ZrTiSSe3 (Pm)

This crystal was built from HfTiSSe3 (Pm; itself made from HfSe2 by substitution) by replacing Hf by Zr.

Method
The geometry is from r2SCAN+rVV10 (VASP, 450 eV cutoff) under symmetry constraints. Single-point runs followed with the hybrid HSE06 (VASP) and TM (VASP). Values from rev-vdW-DF2 (VASP) follow a separate relaxation.

Computing times, on virtual CPUs of a shared Intel Xeon server
Method | k-points | One run
r2SCAN+rVV10 (VASP) | 6×10×6 | 2.8 min on 4 CPUs
rev-vdW-DF2 (VASP) | 6×10×6 | 2.9 min on 1 CPU
TM (VASP) | 6×10×6 | 9 min on 1 CPU
r2SCAN+rVV10 (VASP, second run) | 6×10×6 | 5.4 min on 2 CPUs
HSE06 (VASP) | 3×6×3 | 4.6 min on 16 CPUs
One run is the wall time to compute the 6-atom cell from scratch, at fixed geometry with those k-points, plus any analysis of its bands, orbitals and charges, which differs between methods.

The formation energy's elemental references include the S8 molecule. TM is Tao and Mo's meta-GGA, which comes from an expansion of the density matrix. TM typically makes a semiconductor's gap 1.0 eV too narrow. The density of states is a broadened average over interpolated bands, and can be 20% or more from the value at the Fermi level itself.

Properties
Property | Method and value
Band gap (eV) | r2SCAN+rVV10 gives 0.06, HSE06 gives 0.47, rev-vdW-DF2 gives 0.00, TM gives 0.00
Formation energy (eV/atom) | r2SCAN+rVV10 gives −1.489, rev-vdW-DF2 gives −1.320
Volume per atom (Å³) | r2SCAN+rVV10 gives 23.22, rev-vdW-DF2 gives 22.64
Density of states at E_F (states/eV per atom) | rev-vdW-DF2 gives 0.18, TM gives 0.09

The hybrid MN12-SX in the program VASP has no result, as it failed a test of convergence.

Structure
The crystal is monoclinic (Pm). Its primitive cell in extended XYZ format, in Å:
6
Lattice="0 6.0593 0.0047 -3.642 0 0 0 0.0122 6.3124" pbc="T T T"
S 0 4.687 2.195
Ti -1.821 6.022 3.14
Se -1.821 1.571 1.12
Se -1.821 4.461 5.18
Se 0 1.511 4.14
Zr 0 6.017 0.026